Relaxed structures: ZrTiPbO2

In ZrTiPbO2, every O atom was replaced by N or S. Each began in the structure of ZrTiPbO2, and the atoms and the lattice relaxed within its symmetry.

ZrTiPbO2 (Cmcm), spin-polarized, relaxed in PBEsol (our DFT code):
{"group": "Cmcm", "cell": {"a": 5.042, "b": 11.868, "c": 5.066}, "sites": [["O", "8e", 0.2432, 0.5, 0], ["Pb", "4c", 0, 0.2497, 0.75], ["Ti", "4c", 0, 0.4114, 0.25], ["Zr", "4c", 0, 0.0925, 0.25]]}

ZrTiPbO2 (Cmcm), spin-polarized, relaxed in BEEF-vdW (VASP) (doubtful):
{"group": "Cmcm", "cell": {"a": 5.134, "b": 12.337, "c": 5.175}, "sites": [["O", "8e", 0.2467, 0.5, 0], ["Pb", "4c", 0, 0.2499, 0.75], ["Ti", "4c", 0, 0.4134, 0.25], ["Zr", "4c", 0, 0.0876, 0.25]]}

ZrTiPbO2 (Cmcm), spin-polarized, relaxed in LDA (SIESTA) (doubtful):
{"group": "Cmcm", "cell": {"a": 5.017, "b": 11.674, "c": 5.029}, "sites": [["O", "8e", 0.2422, 0.5, 0], ["Pb", "4c", 0, 0.2498, 0.75], ["Ti", "4c", 0, 0.4102, 0.25], ["Zr", "4c", 0, 0.0951, 0.25]]}

ZrTiPbN2 (Cmcm), unstable to distortion according to a learned potential, relaxed in BEEF-vdW (VASP):
{"group": "Cmcm", "cell": {"a": 5.222, "b": 13.483, "c": 5.213}, "sites": [["N", "8e", 0.2445, 0.5, 0], ["Pb", "4c", 0, 0.2503, 0.75], ["Ti", "4c", 0, 0.4414, 0.25], ["Zr", "4c", 0, 0.074, 0.25]]}

ZrTiPbN2 (Cmcm), unstable to distortion according to a learned potential, relaxed in r2SCAN (our DFT code):
{"group": "Cmcm", "cell": {"a": 5.154, "b": 13.39, "c": 5.143}, "sites": [["N", "8e", 0.2438, 0.5, 0], ["Pb", "4c", 0, 0.2501, 0.75], ["Ti", "4c", 0, 0.4399, 0.25], ["Zr", "4c", 0, 0.0757, 0.25]]}

ZrTiPbN2 (Cmcm), unstable to distortion according to a learned potential, relaxed in HSE06 (our DFT code):
{"group": "Cmcm", "cell": {"a": 5.125, "b": 13.42, "c": 5.114}, "sites": [["N", "8e", 0.2432, 0.5, 0], ["Pb", "4c", 0, 0.25, 0.75], ["Ti", "4c", 0, 0.4402, 0.25], ["Zr", "4c", 0, 0.0754, 0.25]]}

ZrTiPbN2 (Cmcm), unstable to distortion according to a learned potential, relaxed in LDA (SIESTA):
{"group": "Cmcm", "cell": {"a": 5.117, "b": 12.861, "c": 5.108}, "sites": [["N", "8e", 0.2437, 0.5, 0], ["Pb", "4c", 0, 0.25, 0.75], ["Ti", "4c", 0, 0.4376, 0.25], ["Zr", "4c", 0, 0.0778, 0.25]]}

ZrTiPbS2 (Cmcm), unstable to distortion according to a learned potential, relaxed in HSE12s (our DFT code):
{"group": "Cmcm", "cell": {"a": 5.89, "b": 11.914, "c": 5.862}, "sites": [["Pb", "4c", 0, 0.25, 0.75], ["S", "8e", 0.2477, 0, 0], ["Ti", "4c", 0, 0.4014, 0.25], ["Zr", "4c", 0, 0.1317, 0.25]]}

ZrTiPbS2 (Cmcm), unstable to distortion according to a learned potential, relaxed in HSE06 (our DFT code):
{"group": "Cmcm", "cell": {"a": 5.846, "b": 12.052, "c": 5.829}, "sites": [["Pb", "4c", 0, 0.2497, 0.75], ["S", "8e", 0.2494, 0, 0], ["Ti", "4c", 0, 0.3981, 0.25], ["Zr", "4c", 0, 0.1298, 0.25]]}

ZrTiPbS2 (Cmcm), unstable to distortion according to a learned potential, relaxed in LDA (SIESTA):
{"group": "Cmcm", "cell": {"a": 5.764, "b": 11.873, "c": 5.757}, "sites": [["Pb", "4c", 0, 0.2497, 0.75], ["S", "8e", 0.2491, 0.5, 0], ["Ti", "4c", 0, 0.3932, 0.25], ["Zr", "4c", 0, 0.1288, 0.25]]}

ZrTiPbN2 (Cmcm), held on the lattice of ZrTiPbO2, relaxed in PBEsol (our DFT code):
{"group": "Cmcm", "cell": {"a": 5.042, "b": 11.868, "c": 5.066}, "sites": [["N", "8e", 0.2443, 0, 0], ["Pb", "4c", 0, 0.2513, 0.75], ["Ti", "4c", 0, 0.0697, 0.25], ["Zr", "4c", 0, 0.414, 0.25]]}

ZrTiPbN2 (Cmcm), held on the lattice of ZrTiPbO2, relaxed in BEEF-vdW (VASP):
{"group": "Cmcm", "cell": {"a": 5.134, "b": 12.338, "c": 5.175}, "sites": [["N", "8e", 0.2441, 0.5, 0], ["Pb", "4c", 0, 0.2493, 0.75], ["Ti", "4c", 0, 0.434, 0.25], ["Zr", "4c", 0, 0.0809, 0.25]]}

ZrTiPbN2 (Cmcm), held on the lattice of ZrTiPbO2, relaxed in r2SCAN (our DFT code):
{"group": "Cmcm", "cell": {"a": 5.068, "b": 12.27, "c": 5.109}, "sites": [["N", "8e", 0.2437, 0, 0], ["Pb", "4c", 0, 0.2506, 0.75], ["Ti", "4c", 0, 0.067, 0.25], ["Zr", "4c", 0, 0.4176, 0.25]]}

ZrTiPbN2 (Cmcm), held on the lattice of ZrTiPbO2, relaxed in HSE06 (our DFT code):
{"group": "Cmcm", "cell": {"a": 5.012, "b": 12.356, "c": 5.132}, "sites": [["N", "8e", 0.243, 0, 0], ["Pb", "4c", 0, 0.2506, 0.75], ["Ti", "4c", 0, 0.0658, 0.25], ["Zr", "4c", 0, 0.4194, 0.25]]}

ZrTiPbN2 (Cmcm), held on the lattice of ZrTiPbO2, relaxed in LDA (SIESTA):
{"group": "Cmcm", "cell": {"a": 5.017, "b": 11.674, "c": 5.029}, "sites": [["N", "8e", 0.244, 0.5, 0], ["Pb", "4c", 0, 0.2488, 0.75], ["Ti", "4c", 0, 0.4281, 0.25], ["Zr", "4c", 0, 0.0881, 0.25]]}
